Relaxed structures: TaMoN

A uniaxial stress strained TaMoN along [100]. Positive strain is tensile. The atoms and the rest of the lattice relaxed, so that the only stress is the imposed one.

TaMoN (P4/nmm), -1.6% uniaxial strain along [100], relaxed in PBE (VASP):
{"group": "Pmmn", "origin": 2, "cell": {"a": 3.045, "b": 3.109, "c": 7.873}, "sites": [["Mo", "2b", 0.25, 0.75, 0.9028], ["N", "2b", 0.25, 0.75, 0.6242], ["Ta", "2b", 0.25, 0.75, 0.3348]]}

TaMoN (P4/nmm), -0.8% uniaxial strain along [100], relaxed in PBE (VASP):
{"group": "Pmmn", "origin": 2, "cell": {"a": 3.069, "b": 3.102, "c": 7.858}, "sites": [["Mo", "2b", 0.25, 0.75, 0.903], ["N", "2b", 0.25, 0.75, 0.6243], ["Ta", "2b", 0.25, 0.75, 0.3348]]}

TaMoN (P4/nmm), +0.8% uniaxial strain along [100], relaxed in PBE (VASP):
{"group": "Pmmn", "origin": 2, "cell": {"a": 3.087, "b": 3.119, "c": 7.825}, "sites": [["Mo", "2b", 0.25, 0.75, 0.9034], ["N", "2b", 0.25, 0.75, 0.6246], ["Ta", "2b", 0.25, 0.75, 0.3349]]}

TaMoN (P4/nmm), +1.6% uniaxial strain along [100], relaxed in PBE (VASP):
{"group": "Pmmn", "origin": 2, "cell": {"a": 3.08, "b": 3.144, "c": 7.808}, "sites": [["Mo", "2b", 0.25, 0.75, 0.9036], ["N", "2b", 0.25, 0.75, 0.6247], ["Ta", "2b", 0.25, 0.75, 0.335]]}

TaMoN (P4/nmm), +1.6% uniaxial strain along [100], other dimensions held, relaxed in PBE (VASP):
{"group": "Pmmn", "origin": 2, "cell": {"a": 3.094, "b": 3.144, "c": 7.842}, "sites": [["Mo", "2b", 0.25, 0.75, 0.9035], ["N", "2b", 0.25, 0.75, 0.6249], ["Ta", "2b", 0.25, 0.75, 0.3349]]}
